Relaxed structures: LaMn2Si2N

A uniaxial stress strained LaMn2Si2N along [100]. Positive strain is tensile. Indices refer to the conventional cell of the ordered crystal (Cmmm). On the tetragonal axes of the simpler crystal in which N and Si aren't told apart, [100] is of the type <110>. The atoms and the rest of the lattice relaxed, so that the only stress is the imposed one.

LaMn2Si2N (Cmmm), -1% uniaxial strain along [100], spin-polarized, relaxed in PBEsol (VASP):
{"group": "Cmmm", "cell": {"a": 5.527, "b": 5.601, "c": 5.337}, "sites": [["La", "2a", 0, 0, 0], ["Mn", "4f", 0.25, 0.25, 0.5], ["N", "2d", 0, 0, 0.5], ["Si", "4l", 0, 0.5, 0.2276]]}

LaMn2Si2N (Cmmm), -0.5% uniaxial strain along [100], spin-polarized, relaxed in PBEsol (VASP):
{"group": "Cmmm", "cell": {"a": 5.555, "b": 5.596, "c": 5.331}, "sites": [["La", "2a", 0, 0, 0], ["Mn", "4f", 0.25, 0.25, 0.5], ["N", "2d", 0, 0, 0.5], ["Si", "4l", 0, 0.5, 0.2276]]}

LaMn2Si2N (Cmmm), +0.5% uniaxial strain along [100], spin-polarized, relaxed in PBEsol (VASP):
{"group": "Cmmm", "cell": {"a": 5.586, "b": 5.611, "c": 5.321}, "sites": [["La", "2a", 0, 0, 0], ["Mn", "4f", 0.25, 0.25, 0.5], ["N", "2d", 0, 0, 0.5], ["Si", "4l", 0, 0.5, 0.2278]]}

LaMn2Si2N (Cmmm), +1% uniaxial strain along [100], spin-polarized, relaxed in PBEsol (VASP):
{"group": "Cmmm", "cell": {"a": 5.581, "b": 5.638, "c": 5.316}, "sites": [["La", "2a", 0, 0, 0], ["Mn", "4f", 0.25, 0.25, 0.5], ["N", "2d", 0, 0, 0.5], ["Si", "4l", 0, 0.5, 0.2279]]}

LaMn2Si2N (Cmmm), +1% uniaxial strain along [100], other dimensions held, spin-polarized, relaxed in PBEsol (VASP):
{"group": "Cmmm", "cell": {"a": 5.59, "b": 5.638, "c": 5.326}, "sites": [["La", "2a", 0, 0, 0], ["Mn", "4f", 0.25, 0.25, 0.5], ["N", "2d", 0, 0, 0.5], ["Si", "4l", 0, 0.5, 0.2278]]}
